Relaxed structures from a DFT study of interstitial C in MgF2 (P42/mnm)

They can include metastable forms and reference structures, such as a clean host or a free molecule. Learned potentials proposed many of the starting structures, and made any amorphous part.

A periodic cell (CF52Mg26, charge -2), relaxed in r2SCAN:
79
Lattice="9.2388 0 -3.0447 0 4.6194 -9.1341 4.6194 9.2388 0" pbc="T T T"
F 8.334 5.541 -10.677
Mg 6.951 6.969 -10.654
F 8.415 10.157 -10.678
Mg 11.552 11.578 -10.651
F 10.126 12.961 -10.631
F 9.822 8.039 -10.422
Mg 9.23 4.646 -9.155
F 10.663 10.588 -9.152
F 7.761 3.323 -9.102
Mg 4.452 4.83 -9.144
F 1.401 5.928 -9.145
F 6.095 5.956 -9.146
F 10.656 5.981 -9.091
F 3.772 6.952 -9.145
F 7.706 7.918 -9.065
C 2.693 8.578 -9.147
Mg 9.171 9.249 -9.117
Mg 4.595 9.368 -9.127
F 6.13 10.629 -9.133
F 7.814 12.503 -9.142
F 5.439 3.709 -7.655
Mg 2.322 7.051 -7.652
F 8.343 5.596 -7.633
Mg 6.87 6.942 -7.613
F 10.109 8.307 -7.6
F 5.525 8.371 -7.57
F 8.366 10.195 -7.59
F 12.959 10.207 -7.604
Mg 6.938 11.575 -7.599
Mg 11.483 11.573 -7.648
F 5.507 12.928 -7.604
F 3.955 10.525 -7.462
F 3.581 5.402 -7.412
F 7.675 3.312 -6.175
Mg 4.624 4.571 -6.052
Mg 9.183 4.62 -6.145
F 6.037 5.98 -6.098
F 10.68 5.96 -6.089
F 7.837 7.834 -6.1
F 12.396 7.917 -6.138
Mg 9.248 9.228 -6.093
Mg 4.599 9.277 -6.1
F 6.107 10.591 -6.059
F 10.645 10.63 -6.094
F 3.231 3.174 -6.045
F 3.222 7.866 -6.009
F 9.817 3.399 -4.836
Mg 6.975 2.333 -4.58
F 0.871 3.679 -4.61
F 8.418 5.521 -4.589
Mg 2.306 6.911 -4.576
Mg 6.986 6.879 -4.583
Mg 11.596 6.901 -4.582
F 5.534 8.296 -4.584
F 10.171 8.296 -4.605
F 8.374 10.125 -4.586
F 12.953 10.139 -4.6
Mg 2.316 2.276 -4.547
F 5.536 3.688 -4.545
F 3.746 5.539 -4.542
F 1.427 1.346 -3.089
F 6.046 1.392 -3.056
F 3.244 3.224 -3.121
F 7.861 3.212 -3.057
Mg 9.592 4.325 -3.063
F 6.122 5.967 -3.1
F 7.878 7.798 -3.103
F 12.414 7.907 -3.056
Mg 4.641 9.227 -3.068
Mg 9.285 9.188 -3.076
Mg 4.634 4.632 -3.01
F 10.639 6.067 -3.049
F 3.591 0.762 -1.732
F 4.001 5.894 -1.667
Mg 6.994 6.902 -1.56
F 5.53 8.285 -1.554
Mg 2.325 2.415 -1.492
F 5.572 3.753 -1.533
Mg 4.633 9.227 -0.023

A periodic cell (CF52Mg26, charge -3, atomic moments summing to 0.5 μB), relaxed in r2SCAN:
79
Lattice="9.2388 0 -3.0447 0 4.6194 -9.1341 4.6194 9.2388 0" pbc="T T T"
Mg 7.091 6.851 -10.643
F 8.321 10.205 -10.611
Mg 11.55 11.58 -10.6
F 10.116 12.943 -10.617
F 10.544 8.763 -10.358
F 7.846 5.04 -10.31
F 1.854 5.586 -9.379
Mg 9.217 4.55 -9.092
Mg 4.532 4.716 -9.124
F 10.576 6.012 -9.102
F 3.143 7.829 -9.106
Mg 4.569 9.182 -9.121
Mg 9.244 9.321 -9.088
F 6 10.618 -9.134
F 7.841 12.444 -9.115
F 5.932 6.107 -9.04
F 7.885 7.854 -9.04
F 10.544 10.827 -9.007
F 12.594 12.242 -8.982
Mg 1.75 6.915 -7.844
F 0.851 3.738 -7.624
F 5.551 3.801 -7.624
F 8.309 5.513 -7.572
F 3.656 5.567 -7.572
Mg 6.917 6.94 -7.585
F 5.557 8.38 -7.574
F 10.176 8.354 -7.595
F 12.939 10.1 -7.574
F 3.728 10.179 -7.614
F 8.286 10.167 -7.558
Mg 6.852 11.569 -7.631
Mg 11.542 11.565 -7.482
F 3.111 3.265 -6.159
Mg 4.557 4.655 -6.125
Mg 9.293 4.679 -6.08
F 10.662 6.082 -6.145
F 7.869 7.848 -6.089
Mg 9.293 9.248 -6.08
Mg 4.586 9.25 -6.078
F 10.653 10.61 -6.084
F 5.991 10.67 -6.073
F 7.898 3.271 -6.03
F 6.046 6.019 -6.035
F 3.338 7.794 -6.012
F 5.292 3.469 -4.818
F 12.846 10.03 -4.766
F 10.361 3.843 -4.727
Mg 2.377 2.332 -4.573
F 8.497 5.681 -4.593
Mg 2.365 6.92 -4.62
Mg 11.617 6.883 -4.572
F 10.179 8.297 -4.573
F 5.632 8.392 -4.606
F 8.328 10.11 -4.584
F 0.964 3.731 -4.54
F 3.744 5.482 -4.533
Mg 6.984 6.933 -4.538
Mg 7.23 2.465 -4.297
F 6.937 4.173 -3.343
F 1.432 1.397 -3.082
F 6.027 1.437 -3.061
F 3.323 3.193 -3.071
Mg 4.92 4.485 -3.108
F 3.27 7.772 -3.077
F 12.459 7.837 -3.051
Mg 4.668 9.17 -3.058
Mg 9.329 9.244 -3.064
Mg 9.114 0.266 -2.996
Mg 9.234 4.508 -2.994
F 10.655 6.045 -3.035
F 5.869 6.285 -3.041
F 7.868 7.88 -3.016
C 8.949 2.419 -2.666
F 3.862 0.992 -1.63
Mg 2.359 2.314 -1.556
F 3.761 5.466 -1.55
Mg 6.896 6.973 -1.506
F 5.465 8.303 -1.491
F 5.522 3.604 -1.386

A periodic cell (CF52Mg26, charge -3, atomic moments summing to 0.4 μB), relaxed in r2SCAN:
79
Lattice="9.2388 0 -3.0447 0 4.6194 -9.1341 4.6194 9.2388 0" pbc="T T T"
F 8.206 9.933 -10.939
Mg 6.909 6.897 -10.677
F 10.131 12.971 -10.675
F 8.303 5.497 -10.648
Mg 11.526 11.575 -10.645
F 10.218 8.517 -10.375
F 8.367 11.612 -9.298
Mg 9.036 9.528 -9.155
F 5.996 10.61 -9.154
F 7.658 3.321 -9.051
Mg 9.16 4.598 -9.126
C 2.272 4.67 -9.058
Mg 4.407 4.737 -9.123
F 6.032 5.994 -9.128
F 10.619 5.958 -9.134
F 3.189 7.86 -9.132
F 7.765 7.887 -9.136
Mg 4.59 9.231 -9.136
F 10.692 10.645 -9.091
Mg 4.768 13.73 -9.138
Mg 6.965 11.947 -7.84
Mg 2.251 6.83 -7.674
Mg 11.468 6.989 -7.674
F 5.428 3.72 -7.573
F 8.328 5.572 -7.611
Mg 6.883 6.931 -7.607
F 5.503 8.327 -7.603
F 10.034 8.358 -7.632
F 3.685 10.165 -7.619
F 12.931 10.189 -7.601
Mg 11.471 11.58 -7.592
F 3.998 5.905 -7.355
F 8.184 10.133 -7.445
F 5.117 12.571 -7.386
F 7.803 3.233 -6.094
F 3.147 3.312 -6.074
Mg 9.235 4.634 -6.106
F 10.605 6.055 -6.15
F 7.812 7.8 -6.057
F 3.159 7.916 -6.059
F 12.304 7.902 -6.145
Mg 9.184 9.217 -6.095
Mg 4.598 9.262 -6.096
F 10.628 10.605 -6.089
Mg 4.603 4.658 -6.049
F 6.152 5.917 -6.032
F 6.011 10.573 -5.987
F 10.276 3.76 -4.771
Mg 2.283 2.297 -4.567
Mg 6.948 2.262 -4.591
F 0.831 3.683 -4.573
F 5.49 3.651 -4.59
F 8.399 5.489 -4.552
Mg 11.526 6.896 -4.589
F 5.483 8.244 -4.605
F 10.096 8.266 -4.594
F 8.353 10.148 -4.573
F 12.988 10.114 -4.609
F 3.704 5.595 -4.532
Mg 6.965 6.857 -4.527
F 3.192 3.249 -3.151
F 6.13 1.293 -3.124
F 7.704 3.22 -3.101
F 6.018 5.927 -3.095
F 7.811 7.864 -3.052
F 12.386 7.853 -3.084
Mg 4.583 9.186 -3.093
Mg 9.274 9.223 -3.074
Mg 9.403 4.304 -3.038
Mg 4.584 4.572 -3.049
F 10.656 5.961 -3.046
F 6.031 10.537 -3.049
F 10.012 2.309 -2.943
F 4.009 1.201 -1.761
F 5.272 7.992 -1.765
F 5.494 3.677 -1.521
F 3.694 5.526 -1.544
Mg 6.933 6.915 -1.521
Mg 2.21 1.928 -1.299

A periodic cell (CF52Mg26, charge -4), relaxed in r2SCAN:
79
Lattice="9.2388 0 -3.0447 0 4.6194 -9.1341 4.6194 9.2388 0" pbc="T T T"
F 8.61 5.82 -10.667
F 8.325 10.025 -10.666
Mg 6.835 6.829 -10.586
F 10.128 8.255 -10.616
Mg 11.493 11.363 -10.603
F 9.747 12.328 -10.591
F 6.417 4.961 -10.208
Mg 9.146 4.583 -9.249
Mg 4.718 4.682 -9.216
F 1.417 6 -9.199
F 3.089 7.845 -9.153
Mg 4.281 10.535 -9.16
F 6.181 10.713 -9.19
F 10.634 6.016 -9.101
F 7.827 7.779 -9.102
Mg 9.197 9.152 -9.13
Mg 4.654 13.802 -9.149
F 10.635 10.481 -9.016
F 12.505 12.317 -8.99
F 7.899 12.498 -9.014
F 5.596 6.455 -8.763
F 8.238 5.49 -7.672
Mg 2.321 6.89 -7.664
F 5.576 3.717 -7.626
F 3.631 5.441 -7.569
F 10.13 8.282 -7.607
F 8.326 10.112 -7.619
F 12.946 10.07 -7.562
Mg 11.537 11.474 -7.595
Mg 6.969 11.572 -7.586
F 1.147 3.854 -7.518
Mg 6.893 7.013 -7.549
F 3.568 9.892 -7.444
F 5.828 8.559 -7.333
F 7.824 3.213 -6.157
Mg 9.218 4.598 -6.154
F 10.582 5.995 -6.162
F 3.293 3.189 -6.075
Mg 4.624 4.618 -6.132
F 3.277 7.728 -6.077
F 7.952 7.688 -6.071
Mg 9.195 9.217 -6.056
F 10.628 10.62 -6.101
F 5.888 10.791 -6.103
F 5.997 6.024 -6.049
Mg 4.644 9.199 -6.042
F 8.164 10.152 -4.808
F 8.44 1.039 -4.697
F 10.097 3.597 -4.686
F 5.601 3.729 -4.661
F 10.131 8.277 -4.704
Mg 2.295 2.303 -4.59
Mg 6.982 2.316 -4.622
F 0.919 3.751 -4.606
F 8.255 5.377 -4.62
F 3.722 5.461 -4.587
Mg 2.313 6.87 -4.598
Mg 6.962 6.889 -4.551
Mg 11.543 6.882 -4.623
F 5.569 8.305 -4.553
F 6.005 1.454 -3.241
F 10.527 5.738 -3.175
F 7.906 7.731 -3.183
F 3.253 7.789 -3.192
F 1.393 1.412 -3.107
F 3.255 3.166 -3.13
F 7.821 3.158 -3.075
Mg 9.209 4.448 -3.082
Mg 4.707 4.523 -3.073
F 6.035 6.009 -3.038
C 12.487 7.718 -2.995
Mg 4.671 9.167 -3.003
Mg 10.691 8.812 -2.866
F 3.612 5.37 -1.77
F 5.633 3.656 -1.682
Mg 2.4 2.271 -1.555
Mg 7.219 7.051 -1.554
F 5.8 8.417 -1.614
F 3.725 0.898 -1.472

A periodic cell (CF52Mg26, charge -3, atomic moments summing to 0.5 μB), relaxed in r2SCAN:
79
Lattice="9.2388 0 -3.0447 0 4.6194 -9.1341 4.6194 9.2388 0" pbc="T T T"
F 8.598 5.761 -10.682
F 8.324 10.022 -10.664
Mg 6.81 6.816 -10.585
F 10.138 8.266 -10.622
Mg 11.391 11.283 -10.631
F 9.719 12.288 -10.601
F 6.399 4.916 -10.253
Mg 9.182 4.611 -9.207
Mg 4.714 4.687 -9.197
F 1.46 6.021 -9.188
F 6.158 10.728 -9.185
F 10.658 6.016 -9.102
F 7.837 7.757 -9.117
F 3.126 7.92 -9.147
Mg 9.188 9.136 -9.12
Mg 4.306 10.319 -9.14
F 12.493 12.319 -9.108
F 10.621 10.471 -9.011
F 7.876 12.522 -9.02
F 5.632 6.435 -8.797
F 8.24 5.487 -7.661
Mg 2.351 6.925 -7.65
F 5.586 3.724 -7.636
F 3.648 5.467 -7.574
Mg 6.89 7.029 -7.553
F 10.136 8.274 -7.596
F 8.318 10.108 -7.62
F 12.96 10.086 -7.566
Mg 11.558 11.494 -7.63
Mg 6.974 11.573 -7.584
F 1.053 3.791 -7.544
F 5.77 8.567 -7.402
F 3.559 9.946 -7.406
F 7.843 3.196 -6.165
F 10.585 5.978 -6.163
F 3.278 3.218 -6.083
Mg 4.633 4.631 -6.132
Mg 9.217 4.584 -6.148
F 6.004 6.043 -6.054
F 7.938 7.725 -6.071
F 3.283 7.758 -6.062
Mg 9.214 9.231 -6.061
F 10.649 10.62 -6.124
F 5.921 10.768 -6.092
Mg 4.664 9.207 -6.033
F 8.221 10.172 -4.783
F 8.418 0.987 -4.665
F 10.107 3.604 -4.667
F 5.609 3.736 -4.666
F 10.173 8.26 -4.701
Mg 2.319 2.304 -4.582
Mg 6.977 2.311 -4.636
F 0.908 3.733 -4.607
F 8.27 5.389 -4.613
F 3.742 5.489 -4.579
Mg 11.488 6.81 -4.619
Mg 2.333 6.889 -4.581
Mg 6.97 6.898 -4.552
F 5.57 8.308 -4.548
F 5.996 1.453 -3.253
F 10.535 5.73 -3.171
F 7.915 7.757 -3.178
F 1.412 1.417 -3.087
F 7.81 3.136 -3.069
F 3.259 3.201 -3.121
Mg 9.186 4.434 -3.077
Mg 4.725 4.54 -3.084
F 3.247 7.793 -3.094
F 6.055 6.02 -3.029
C 12.487 7.701 -2.991
Mg 4.685 9.194 -3.02
Mg 10.53 8.828 -2.861
F 3.626 5.427 -1.776
F 5.612 3.678 -1.655
Mg 7.202 7.047 -1.555
F 5.747 8.399 -1.598
F 3.755 0.91 -1.483
Mg 2.431 2.295 -1.55
Mg 4.688 9.224 -0.025

A periodic cell (CF128Mg64, charge +2), relaxed in r2SCAN:
193
Lattice="-9.2388 -9.2388 0 9.2388 -9.2388 0 0 -9.2388 12.1788" pbc="T T T"
F -1.371 -15.373 0.001
Mg 0.022 -13.9 -0.001
F -3.208 -12.481 -0.001
F 1.412 -12.512 0.001
F 5.949 -12.524 0
F -1.376 -10.68 0.001
F 3.239 -10.703 -0.001
Mg -4.54 -9.264 -0.001
Mg 0.01 -9.257 0
Mg 4.55 -9.286 0
C -8.553 -9.234 -0.001
Mg 7.805 -8.986 0.004
F 1.423 -7.856 0
F -3.209 -7.84 0
F -6.072 -6.093 0
F 3.255 -6.05 0
Mg 0.017 -4.65 0.001
Mg 4.633 -4.634 0
F 1.406 -3.18 0.001
F -1.478 -1.599 0
F -8.03 -9.924 1.127
F 0.909 -14.864 1.519
F -3.719 -14.748 1.52
F -5.495 -13.019 1.532
F -0.906 -13.023 1.517
F 3.686 -13.012 1.528
Mg -6.793 -11.652 1.507
Mg 6.873 -11.692 1.547
Mg -2.283 -11.576 1.524
Mg 2.309 -11.581 1.525
F -3.684 -10.17 1.536
F 0.931 -10.172 1.51
F 5.631 -10.109 1.482
F -5.527 -8.355 1.507
F -0.901 -8.347 1.511
F 3.749 -8.338 1.51
Mg -2.291 -6.941 1.517
Mg 2.322 -6.943 1.52
F -3.73 -5.56 1.528
F 0.957 -5.512 1.516
F -0.918 -3.758 1.514
Mg 2.409 -16.13 1.625
Mg -2.339 -16.015 1.65
F -1.076 -17.522 1.744
F 1.39 -17.117 3.022
F -3.208 -12.481 3.041
F 1.418 -12.483 3.043
F -7.873 -12.376 2.979
F -1.374 -10.671 3.036
F 3.264 -10.665 3.019
F 7.901 -10.672 2.978
F -6.047 -10.624 3.003
Mg -4.593 -9.253 3.047
Mg 0.011 -9.254 3.02
F 1.414 -7.851 3.027
F -3.222 -7.841 3.028
F -1.386 -6.02 3.026
F 3.247 -6.04 3.038
Mg 0.019 -4.63 3.037
F -3.264 -17.011 3.088
F 3.236 -15.269 3.119
F -1.397 -15.221 3.136
Mg -4.614 -13.868 3.082
Mg 0.026 -13.859 3.071
Mg 4.626 -13.872 3.068
F 6.004 -12.467 3.081
Mg 4.633 -9.237 3.054
Mg -0.093 -18.401 3.184
F 8.352 -12.941 4.546
F 0.931 -10.158 4.535
F -0.91 -8.34 4.527
Mg -2.302 -6.931 4.537
Mg 2.32 -6.941 4.549
F 0.944 -5.512 4.547
F 0.894 -19.364 4.566
F 3.698 -17.598 4.554
Mg 2.314 -16.195 4.617
Mg -2.339 -16.143 4.646
F -3.713 -14.751 4.592
F 0.923 -14.794 4.578
F 5.539 -14.769 4.571
F 3.706 -12.95 4.567
F -5.55 -12.937 4.554
F -0.887 -12.949 4.582
Mg -2.296 -11.562 4.563
Mg 6.952 -11.556 4.581
Mg -6.94 -11.534 4.566
Mg 2.324 -11.549 4.564
F -3.705 -10.168 4.561
F 5.575 -10.136 4.551
F 3.71 -8.352 4.57
F -0.952 -17.549 4.667
Mg 0.005 -9.248 6.022
F -3.235 -7.837 6.047
F -1.39 -6.011 6.046
F 1.401 -21.686 6.082
F -1.384 -19.886 6.093
F -3.236 -17.076 6.132
F 1.395 -17.093 6.112
F -6.01 -15.267 6.069
F -1.39 -15.25 6.133
F 3.228 -15.271 6.109
Mg 0.016 -13.861 6.104
Mg -4.628 -13.844 6.098
Mg 4.61 -13.847 6.08
F -3.216 -12.453 6.088
F 6.021 -12.455 6.089
F 1.403 -12.449 6.097
F -6.014 -10.641 6.083
F -1.38 -10.647 6.086
F 3.226 -10.644 6.093
Mg -4.609 -9.253 6.085
Mg 4.629 -9.254 6.091
F 1.396 -7.852 6.064
Mg 0.015 -4.622 6.075
Mg 0.002 -18.488 6.157
Mg 6.903 -16.143 7.534
F -0.948 -8.309 7.516
F -0.889 -22.19 7.597
Mg -2.298 -20.803 7.615
Mg 2.323 -20.786 7.613
F -3.707 -19.409 7.616
F 0.929 -19.397 7.642
F -5.543 -17.6 7.623
F 3.709 -17.593 7.607
Mg -6.924 -16.194 7.56
Mg -2.304 -16.169 7.641
Mg 2.317 -16.184 7.629
F -8.318 -14.795 7.6
F -3.7 -14.766 7.607
F 0.942 -14.754 7.633
F 5.527 -14.751 7.585
F -5.531 -12.947 7.61
F -0.888 -12.944 7.633
F 3.688 -12.943 7.623
Mg -2.286 -11.556 7.596
Mg 2.301 -11.536 7.612
F -3.663 -10.136 7.625
F 0.899 -10.124 7.612
F -0.912 -17.578 7.652
F 7.842 -15.223 9.046
Mg -0.089 -9.167 8.999
Mg 0.026 -23.098 9.108
F -3.212 -21.72 9.138
F 1.418 -21.721 9.133
F -1.377 -19.912 9.141
Mg -4.595 -18.495 9.13
Mg 4.632 -18.477 9.124
F -3.225 -17.081 9.147
F 5.975 -17.014 9.089
F -6.003 -15.268 9.059
F 3.248 -15.285 9.14
Mg -4.614 -13.87 9.11
Mg 0.017 -13.87 9.142
Mg 4.624 -13.871 9.096
F -3.234 -12.467 9.098
F 3.261 -19.903 9.159
Mg 0.008 -18.494 9.159
F -7.847 -17.119 9.154
F 1.412 -17.092 9.152
F -1.387 -15.26 9.153
F 1.362 -12.375 9.198
F -1.338 -10.675 9.199
F 3.193 -10.629 9.176
F 8.162 -17.526 10.439
Mg 6.898 -16.02 10.53
F 3.686 -22.249 10.65
F -3.679 -19.405 10.642
Mg -6.831 -16.132 10.552
F -3.731 -14.801 10.648
F 3.736 -13.029 10.648
Mg -2.367 -11.691 10.632
F 0.909 -24.102 10.659
F -0.907 -22.26 10.662
Mg -2.283 -20.815 10.654
Mg 2.307 -20.822 10.653
F 0.928 -19.412 10.669
F 5.629 -19.35 10.695
F -5.521 -17.592 10.668
F -0.903 -17.588 10.669
F 3.749 -17.576 10.669
Mg -2.293 -16.183 10.66
Mg 2.321 -16.183 10.658
F 0.958 -14.75 10.663
F 5.52 -14.749 10.66
F -0.919 -12.997 10.667
Mg 2.443 -11.655 10.669
F 1.185 -9.94 11.043
F -5.874 -19.984 12.175
F -7.701 -17.314 12.161
F 6.163 -17.173 12.178
F -1.387 -15.271 12.177
Mg -4.654 -13.921 12.177

A periodic cell (CF128Mg64, charge +4), relaxed in r2SCAN:
193
Lattice="-9.2388 -9.2388 0 9.2388 -9.2388 0 0 -9.2388 12.1788" pbc="T T T"
Mg 0.018 -13.864 0.019
Mg 4.54 -13.938 0.03
F 1.408 -12.532 0.004
F 3.163 -10.709 0.019
Mg -0.009 -9.253 0.015
Mg -4.584 -9.233 0.006
F 1.423 -7.86 0.02
F -3.235 -7.827 -0.001
F -1.429 -5.981 0.01
F 3.23 -6.03 0.005
Mg 0.012 -4.642 0.018
F 1.403 -3.152 0.008
F -1.376 -15.316 0.088
F 5.935 -12.59 0.116
Mg 4.415 -9.283 0.07
F -7.745 -8.172 0.167
C -8.595 -9.174 0.386
F -0.517 -17.898 0.774
F -8.18 -9.937 1.428
Mg -2.431 -16.092 1.542
F 0.923 -14.868 1.507
F -3.756 -14.799 1.509
F -5.464 -13.004 1.511
F -0.914 -13.018 1.535
Mg -6.775 -11.694 1.539
Mg -2.299 -11.566 1.515
Mg 6.867 -11.561 1.537
F -3.754 -10.186 1.518
F 0.898 -10.184 1.515
F 5.481 -10.153 1.491
F -5.555 -8.315 1.533
F -0.918 -8.321 1.505
Mg -2.317 -6.929 1.519
Mg 2.286 -6.91 1.534
F 0.927 -5.473 1.531
F -0.891 -3.617 1.482
F 3.646 -13.034 1.554
Mg 2.264 -11.6 1.553
F 3.746 -8.27 1.556
F -3.813 -5.603 1.554
Mg 2.482 -16.021 1.704
F 7.899 -10.509 2.936
F -3.106 -17.179 2.989
F 1.342 -17.112 2.997
F -1.339 -15.407 2.999
F -3.208 -12.494 3.021
F -7.875 -12.352 3.006
F -1.405 -10.652 3.023
F 3.213 -10.66 3.028
F -6.082 -10.606 3.013
Mg -0.009 -9.242 3.005
F -3.233 -7.846 3.029
F 1.395 -7.84 3.024
F -1.427 -5.964 3.006
F 3.219 -6 3.031
Mg -0.018 -4.584 3.038
Mg -4.608 -13.876 3.069
Mg -0.006 -13.898 3.069
Mg 4.646 -13.824 3.098
F 1.392 -12.52 3.061
F 6.041 -12.421 3.069
Mg -4.602 -9.251 3.056
Mg 4.598 -9.261 3.073
F 3.24 -15.227 3.218
Mg 0.022 -18.479 3.388
F -3.685 -14.794 4.535
F -5.512 -12.934 4.538
F 8.351 -12.871 4.541
Mg -2.304 -11.56 4.537
F 0.899 -10.167 4.519
F -0.92 -8.311 4.508
Mg -2.315 -6.911 4.517
Mg 2.3 -6.922 4.529
F 0.911 -5.497 4.532
F 3.669 -17.591 4.558
Mg -2.315 -16.178 4.621
F 0.877 -14.825 4.585
F 5.534 -14.748 4.597
F -0.93 -12.986 4.564
F 3.72 -12.915 4.593
Mg -6.898 -11.562 4.609
Mg 2.297 -11.555 4.569
Mg 6.916 -11.541 4.615
F -3.726 -10.175 4.563
F 5.543 -10.144 4.566
F 3.73 -8.311 4.559
F 0.939 -19.411 4.717
F -0.909 -17.552 4.716
Mg 2.304 -16.172 4.674
F -6.01 -15.239 6.027
F 7.826 -15.216 6.022
Mg -0.007 -9.236 5.976
F -1.415 -19.851 6.11
F 3.235 -19.877 6.128
F -3.221 -17.092 6.116
F -1.408 -15.251 6.124
F 3.201 -15.239 6.143
Mg -4.604 -13.857 6.067
Mg -0.016 -13.853 6.106
Mg 4.596 -13.839 6.106
F -7.821 -12.477 6.098
F -3.213 -12.456 6.066
F 1.381 -12.456 6.098
F 6.013 -12.462 6.122
F -1.412 -10.617 6.077
F 3.188 -10.617 6.095
Mg -4.616 -9.245 6.077
Mg 4.613 -9.243 6.099
F -3.228 -7.845 6.052
F 1.396 -7.849 6.056
Mg 0 -4.603 6.061
F 1.394 -17.098 6.15
Mg -0.005 -18.487 6.257
Mg -6.898 -16.15 7.508
Mg 6.911 -16.119 7.49
F -0.95 -8.267 7.485
F -0.891 -22.157 7.586
Mg -2.32 -20.782 7.634
Mg 2.299 -20.815 7.621
F -3.751 -19.409 7.641
F -5.538 -17.563 7.616
F 3.735 -17.524 7.604
Mg -2.32 -16.172 7.642
F -8.34 -14.802 7.591
F -3.703 -14.766 7.584
F 5.485 -14.817 7.629
F 0.912 -14.747 7.631
F -5.508 -12.929 7.585
Mg -2.322 -11.539 7.553
Mg 2.282 -11.53 7.602
F 0.852 -10.133 7.589
F 0.907 -19.422 7.699
F -0.92 -17.563 7.707
Mg 2.295 -16.152 7.654
F -0.889 -12.879 7.662
F 3.683 -12.921 7.656
F -3.688 -10.112 7.67
Mg 0.014 -9.039 8.903
F -6.001 -15.208 9.005
F 7.816 -15.195 8.979
Mg 0.011 -23.071 9.08
F -3.222 -21.734 9.145
Mg -4.632 -18.469 9.139
Mg 4.471 -18.485 9.096
F -7.749 -17.1 9.137
Mg -4.616 -13.856 9.075
Mg 0.015 -13.879 9.137
Mg 4.611 -13.87 9.109
F -3.21 -12.472 9.054
F 1.418 -21.755 9.152
F -1.409 -19.896 9.166
F 3.185 -19.909 9.159
Mg -0.007 -18.491 9.204
F -3.25 -17.067 9.168
F 1.424 -17.103 9.169
F 3.227 -15.269 9.174
F -1.416 -15.231 9.161
F 1.346 -12.369 9.207
F 3.09 -10.562 9.209
F 6.153 -17.253 9.384
F -1.426 -10.438 9.366
F 8.447 -17.338 10.455
Mg -6.798 -16.033 10.493
Mg 7.068 -15.829 10.59
F 0.868 -24.117 10.658
F -0.949 -22.3 10.658
F 3.709 -22.231 10.65
Mg -2.318 -20.805 10.659
Mg 2.273 -20.834 10.666
F 5.407 -19.521 10.657
F -3.768 -19.42 10.66
F 0.899 -19.426 10.693
F -0.906 -17.557 10.694
F 3.731 -17.58 10.688
F -5.573 -17.541 10.696
Mg -2.305 -16.17 10.667
Mg 2.292 -16.174 10.679
F -3.74 -14.754 10.651
F 5.523 -14.781 10.661
F 0.939 -14.741 10.676
F -0.885 -12.978 10.672
F 3.759 -13.007 10.664
Mg -2.474 -11.972 10.709
Mg 2.448 -11.692 10.66
Mg 7.007 -18.518 10.764
F 0.584 -9.919 11.484
F 7.522 -19.908 12.012
F 6.223 -17.259 12.075
F 3.119 -24.575 12.174
F -3.218 -21.738 12.177
F -1.41 -19.907 12.172
F -6.097 -19.841 12.176
Mg 4.634 -13.892 12.175
